Relaxed structures: Ti2MoAl3

In Ti2MoAl3, every Mo atom was replaced by Ta or W. Each began in the structure of Ti2MoAl3, and the atoms and the lattice relaxed within its symmetry.

Ti2MoAl3 (Cmmm), relaxed in PBEsol (GPAW):
{"group": "Cmmm", "cell": {"a": 4.056, "b": 10.851, "c": 4.195}, "sites": [["Al", "2c", 0, 0.5, 0.5], ["Al", "4j", 0, 0.1645, 0.5], ["Mo", "2a", 0, 0, 0], ["Ti", "4i", 0, 0.3389, 0]]}

Ti2MoAl3 (Cmmm), relaxed in mBEEF (VASP):
{"group": "Cmmm", "cell": {"a": 4.029, "b": 10.992, "c": 4.185}, "sites": [["Al", "2c", 0, 0.5, 0.5], ["Al", "4j", 0, 0.1641, 0.5], ["Mo", "2a", 0, 0, 0], ["Ti", "4i", 0, 0.3383, 0]]}

Ti2TaAl3 (Cmmm), relaxed in PBEsol (GPAW):
{"group": "Cmmm", "cell": {"a": 3.972, "b": 11.862, "c": 4.061}, "sites": [["Al", "2c", 0, 0.5, 0.5], ["Al", "4j", 0, 0.1677, 0.5], ["Ta", "2a", 0, 0, 0], ["Ti", "4i", 0, 0.3342, 0]]}

Ti2TaAl3 (Cmmm), relaxed in mBEEF (VASP):
{"group": "Cmmm", "cell": {"a": 3.966, "b": 11.855, "c": 4.058}, "sites": [["Al", "2c", 0, 0.5, 0.5], ["Al", "4j", 0, 0.1673, 0.5], ["Ta", "2a", 0, 0, 0], ["Ti", "4i", 0, 0.3337, 0]]}

Ti2WAl3 (Cmmm), relaxed in PBEsol (GPAW):
{"group": "Cmmm", "cell": {"a": 4.052, "b": 10.937, "c": 4.178}, "sites": [["Al", "2c", 0, 0.5, 0.5], ["Al", "4j", 0, 0.1644, 0.5], ["Ti", "4i", 0, 0.339, 0], ["W", "2a", 0, 0, 0]]}

Ti2WAl3 (Cmmm), relaxed in mBEEF (VASP):
{"group": "Cmmm", "cell": {"a": 4.007, "b": 11.105, "c": 4.153}, "sites": [["Al", "2c", 0, 0.5, 0.5], ["Al", "4j", 0, 0.1637, 0.5], ["Ti", "4i", 0, 0.3382, 0], ["W", "2a", 0, 0, 0]]}
